Relaxed structures: Mn5O8

In Mn5O8, one Mn atom in 10 (site 1 of 3) was replaced by Fe, Mo or W. All runs used one cell of 26 atoms, in which the atoms and the lattice relaxed.

Fe substituting for Mn (site 1 of 3) in Mn5O8 (C2/m), 1 in 10, spin-polarized, relaxed in PBE:
26
Lattice="0 -5.7137 0 -3.6616 2.8569 -5.1648 6.0871 -2.8569 -4.3942" pbc="T T T"
O 3.126 -4.411 -7.754
O 3.126 -1.303 -7.754
Mn 1.818 0 -7.169
Fe -1.158 0 -6.957
O 0.5 -4.432 -6.607
Mn 3.747 -2.857 -6.583
O 0.5 -1.281 -6.607
O -2.506 -2.857 -5.737
O -2.485 0 -5.646
O 2.355 -5.714 -5.362
O 2.356 -2.857 -5.25
Mn -3.655 -1.407 -5.164
Mn -3.655 1.407 -5.164
Mn 1.206 -4.258 -4.775
Mn 1.206 -1.456 -4.775
O 0.047 -2.857 -4.323
O 0.069 0 -4.185
O 4.947 -5.714 -3.926
O 4.953 -2.857 -3.827
O 1.912 -4.396 -2.967
Mn -1.323 -2.857 -2.971
O 1.912 -1.317 -2.967
Mn 3.554 -5.714 -2.579
Mn 0.614 -5.714 -2.38
O -0.69 -4.413 -1.802
O -0.69 -1.301 -1.802

Mo substituting for Mn (site 1 of 3) in Mn5O8 (C2/m), 1 in 10, spin-polarized, relaxed in PBE:
26
Lattice="0 -5.7341 0 -3.9142 2.867 -5.9007 5.8243 -2.867 -4.5409" pbc="T T T"
O 0.874 0 -9.629
Mn -0.397 -2.867 -8.477
O 2.848 -4.469 -8.256
O 2.848 -1.265 -8.256
Mn 1.551 -5.734 -7.794
O 0.051 -4.517 -7.364
O 0.051 -1.217 -7.364
Mn 3.424 -2.867 -7.168
O -2.642 0 -6.578
O 1.961 -5.734 -5.943
O 1.989 -2.867 -5.853
Mn 0.896 -4.268 -5.236
Mn 0.896 -1.466 -5.236
Mn 5.746 -7.182 -4.633
Mn 5.746 -4.286 -4.633
O -0.217 -2.867 -4.611
O -0.075 0 -4.418
O 4.769 -5.734 -4.015
Mn -1.583 -2.867 -3.158
O 1.928 -4.298 -3.071
O 1.928 -1.436 -3.071
Mn 0.396 0 -2.608
O -0.936 -4.352 -2.089
O -0.936 -1.382 -2.089
Mo 2.481 -2.867 -2.031
O 0.973 -5.734 -0.799

W substituting for Mn (site 1 of 3) in Mn5O8 (C2/m), 1 in 10, spin-polarized, relaxed in PBE:
26
Lattice="0 -5.7469 0 -3.9475 2.8734 -5.9684 5.8392 -2.8734 -4.5585" pbc="T T T"
O 0.867 0 -9.697
Mn -0.401 -2.873 -8.568
O 2.848 -4.487 -8.296
O 2.848 -1.26 -8.296
Mn 1.559 -5.747 -7.854
O 0.024 -4.53 -7.442
O 0.024 -1.217 -7.442
Mn 3.404 -2.873 -7.202
O -2.649 0 -6.663
O 1.929 -5.747 -5.997
O 1.961 -2.873 -5.9
Mn 0.875 -4.277 -5.275
Mn 0.875 -1.47 -5.275
Mn 5.736 -7.204 -4.677
Mn 5.736 -4.29 -4.677
O -0.228 -2.873 -4.636
O -0.083 0 -4.443
O 4.789 -5.747 -4.046
Mn -1.594 -2.873 -3.174
O 1.958 -4.292 -3.093
O 1.958 -1.455 -3.093
Mn 0.378 0 -2.634
O -0.947 -4.348 -2.1
O -0.947 -1.399 -2.1
W 2.511 -2.873 -2.04
O 0.949 -5.747 -0.821
